Relaxed structures: MnFe3Co4Ni8

The amount of Cu in MnFe3Co4Ni8 was varied, by putting it in place of one Ni atom (site 1 of 8) in cells of 32 and 16 atoms. In each cell the atoms and the lattice relaxed.

MnFe3Co4Ni8 (Pmm2), spin-polarized, relaxed in HSEsol:
{"group": "Pmm2", "cell": {"a": 3.544, "b": 3.553, "c": 14.016}, "sites": [["Co", "1b", 0, 0.5, 0.6244], ["Co", "1c", 0.5, 0, 0.1246], ["Co", "1c", 0.5, 0, 0.3708], ["Co", "1d", 0.5, 0.5, 0.4969], ["Fe", "1a", 0, 0, 0.001], ["Fe", "1a", 0, 0, 0.2487], ["Fe", "1a", 0, 0, 0.4991], ["Mn", "1a", 0, 0, 0.7527], ["Ni", "1b", 0, 0.5, 0.1248], ["Ni", "1b", 0, 0.5, 0.3733], ["Ni", "1b", 0, 0.5, 0.8795], ["Ni", "1c", 0.5, 0, 0.6225], ["Ni", "1c", 0.5, 0, 0.8795], ["Ni", "1d", 0.5, 0.5, 0.0005], ["Ni", "1d", 0.5, 0.5, 0.2494], ["Ni", "1d", 0.5, 0.5, 0.7524]]}

Cu substituting for Ni (site 1 of 8) in MnFe3Co4Ni8 (Pmm2), 6.25% Cu, spin-polarized, relaxed in PBEsol:
32
Lattice="-3.4833 3.5294 0 -3.4833 -3.5294 0 3.4833 0 13.8889" pbc="T T T"
Ni -1.745 -1.765 0.038
Ni -1.739 1.765 0.038
Fe -3.483 -3.514 0.051
Fe -3.483 -0.016 0.051
Co -5.225 0 1.748
Co -1.742 0 1.748
Ni -3.483 -1.765 1.76
Ni -3.483 1.765 1.753
Ni -1.742 -1.765 3.475
Fe -3.483 0.003 3.489
Fe 0 -0.003 3.489
Ni -1.742 1.765 3.475
Ni -3.483 -1.765 5.183
Co -5.225 0 5.218
Co -1.742 0 5.218
Ni -3.483 1.765 5.185
Co -1.743 -1.765 6.922
Fe -3.483 -0.002 6.93
Fe 0 0.002 6.93
Co -1.741 1.765 6.922
Co 0 -1.765 8.607
Ni -1.742 0 8.65
Ni 1.742 0 8.65
Co 0 1.765 8.615
Ni -1.739 -1.765 10.405
Mn -3.483 0.016 10.384
Mn 0 -0.016 10.384
Ni -1.744 1.765 10.405
Ni 0 -1.765 12.188
Ni -1.742 0 12.178
Ni 1.742 0 12.178
Cu 0 1.765 12.176

Cu substituting for Ni (site 1 of 8) in MnFe3Co4Ni8 (Pmm2), 12.5% Cu, spin-polarized, relaxed in PBEsol:
16
Lattice="3.472 0 0 0 3.5426 0 0 0 13.9418" pbc="T T T"
Fe 0 0 0.077
Ni 1.736 1.771 0.055
Co 1.736 0 1.762
Ni 0 1.771 1.772
Fe 0 0 3.508
Ni 1.736 1.771 3.493
Co 1.736 0 5.235
Ni 0 1.771 5.203
Co 1.736 1.771 6.943
Fe 0 0 6.952
Co 0 1.771 8.634
Ni 1.736 0 8.67
Mn 0 0 10.405
Ni 1.736 1.771 10.432
Ni 1.736 0 12.227
Cu 0 1.771 12.224

Cu substituting for Ni (site 1 of 8) in MnFe3Co4Ni8 (Pmm2), 12.5% Cu, spin-polarized, relaxed in HSE06:
16
Lattice="3.5789 0 0 0 3.5985 0 0 0 14.4728" pbc="T T T"
Ni 1.789 1.799 0.022
Fe 0 0 0.099
Co 1.789 0 1.834
Ni 0 1.799 1.811
Fe 0 0 3.599
Ni 1.789 1.799 3.604
Co 1.789 0 5.355
Ni 0 1.799 5.39
Fe 0 0 7.196
Co 1.789 1.799 7.177
Ni 1.789 0 8.994
Co 0 1.799 9.013
Mn 0 0 10.846
Ni 1.789 1.799 10.885
Cu 0 1.799 12.719
Ni 1.789 0 12.767

Cu substituting for Ni (site 1 of 8) in MnFe3Co4Ni8 (Pmm2), 12.5% Cu, spin-polarized, relaxed in HSEsol:
16
Lattice="3.5204 0 0 0 3.5679 0 0 0 14.2083" pbc="T T T"
Ni 1.76 1.784 0.025
Fe 0 0 0.098
Co 1.76 0 1.805
Ni 0 1.784 1.785
Fe 0 0 3.547
Ni 1.76 1.784 3.549
Co 1.76 0 5.263
Ni 0 1.784 5.298
Co 1.76 1.784 7.042
Fe 0 0 7.065
Ni 1.76 0 8.824
Co 0 1.784 8.841
Mn 0 0 10.64
Ni 1.76 1.784 10.673
Ni 1.76 0 12.52
Cu 0 1.784 12.482
